Monoclinic YScGa6Al4N12 from first principles

This crystal was built from InGa3Al2N6 (C222; itself made from AlN by substitution) by replacing In by Y, then replacing 50% of the Y by Sc in an ordered pattern.

Structure relaxed by r2SCAN in the program VASP. Also run on that structure: the hybrid HSE06 (VASP). Relaxed separately: PBEsol (VASP).

Computing times, on virtual CPUs of a shared Intel Xeon server
Method | k-points | One run
r2SCAN (VASP) | 4×4×3 | not given
PBEsol (VASP) | 4×4×3 | not given
rSCAN (GPAW) | 4×4×3 | 41 min on 8 CPUs
HLE17 (VASP) | 4×4×3 | not given
RS-DDH (VASP) | 2×2×2 | not given
HSE06 (VASP) | 2×2×2 | not given
One run is the wall time to compute the 24-atom cell from scratch, at fixed geometry with those k-points, plus any analysis of its bands, orbitals and charges, which differs between methods. One run of RS-DDH (VASP) leaves out the run for its permittivity.

Optical values are for the mean permittivity over polarisations, from direct transitions, broadened by 0.1 eV or more, and lack excitons, local fields and phonons. They have a k-mesh of their own (6×6×4), which can leave them a few per cent off. For HSE06 they come from the transitions of r2SCAN, all moved by the difference between the direct gaps, which can jump by a few tenths of an eV where that gap changes its k-point or its bands. The onset of absorption is not the band gap. In tests on known crystals, it was typically 23% too low in PBEsol and 8% too low in r2SCAN, but 9% too high with the hybrid HSE06. In tests on transparent crystals, the index at 589 nm was typically 11% too high in PBEsol and 6% too high in r2SCAN, and 3 or 4% off with the hybrid HSE06.

Property | r2SCAN | HSE06 | PBEsol
Band gap (eV) | 2.71 | 3.55 | 2.22
Formation energy (eV/atom) | −1.111 | n/a | −1.009
Volume per atom (Å³) | 11.82 | n/a | 11.76
Onset of strong absorption (10 per μm), in eV | 4.12 | 4.70 | 3.63
Reflectance at 589 nm (%) | 17.0 | 15.1 | 19.8
Refractive index at 589 nm | 2.40 | 2.27 | 2.60

In r2SCAN the gap is indirect; the valence edge is mainly N p; the conduction edge is mainly N s and Ga s.

At 0 K, the machine-learned potential MACE-MPA-0 finds no imaginary vibration at the zone centre.

data_YScGa6Al4N12
_symmetry_space_group_name_H-M 'C2'
_symmetry_Int_Tables_number 5
_cell_length_a 9.059
_cell_length_b 9.133
_cell_length_c 7.221
_cell_angle_alpha 90
_cell_angle_beta 108.3
_cell_angle_gamma 90
loop_
_atom_site_label
_atom_site_fract_x
_atom_site_fract_y
_atom_site_fract_z
N1 0 0.126 0.5
N2 0 0.6298 0.5
N3 0.2505 0.3722 0.4958
N4 0.1717 0.1335 0.1799
N5 0.1786 0.6391 0.1904
N6 0.4184 0.3662 0.1784
N7 0.0841 0.3612 0.8079
Al1 0.0856 0.2479 0.3441
Al2 0.0862 0.7522 0.3436
Ga1 0.1635 0.0004 0.6617
Ga2 0.1663 0.4998 0.6572
Ga3 0.2507 0.7498 0.0035
Sc1 0 0.0003 0
Y1 0 0.4992 0